Monoclinic CoRuNi2Ge4 from first principles

CoRuNi2Ge4 was derived from CoPdNi2Ge4 (Pm; itself made from NiGe by substitution) by replacing Pd by Ru.

We optimised the atoms and lattice with plane-wave PBEsol in GPAW, keeping the symmetry. For comparison we relaxed it with the machine-learned potential PET-OMat-S.

Computing times, on virtual CPUs of a shared server
Method | k-points | One run
PBEsol (GPAW) | 6×10×6 | 2 min on 8 CPUs
r2SCAN (VASP) | 6×10×6 | not given
PET-OMat-S | n/a | under 1 s on 1 CPU
One run is the wall time to compute the 8-atom cell from scratch, at fixed geometry with those k-points, plus any analysis of its bands, orbitals and charges, which differs between methods.

The density of states is a broadened average over interpolated bands, and can be 20% or more from the value at the Fermi level itself. The properties listed below are for a state with no moment on Co or Ni.

Monoclinic, Pm (No. 6), with a = 5.557 Å, b = 3.180 Å, c = 6.074 Å, β = 90.3°
Co 1a (0.504, 0, 0.308)
Ni 1b (0.492, 1/2, 0.693), 1b (0.001, 1/2, 0.806)
Ge 1a (0.690, 0, 0.923), 1b (0.320, 1/2, 0.070), 1a (0.192, 0, 0.571), 1b (0.796, 1/2, 0.436)
Ru 1a (0.005, 0, 0.193)

At 0 K, PET-OMat-S finds no imaginary vibration in a supercell of 16 atoms.

Property | Method and value
Formation energy (eV/atom) | PBEsol gives −0.335, PET-OMat-S gives −0.251
Volume per atom (Å³) | PBEsol gives 13.42, PET-OMat-S gives 13.93
Bulk modulus (GPa) | PET-OMat-S gives 150
Density of states at E_F (states/eV per atom) | PBEsol gives 0.40

It has no band gap in PBEsol, and the states at the Fermi level are mainly Co d and Ni d.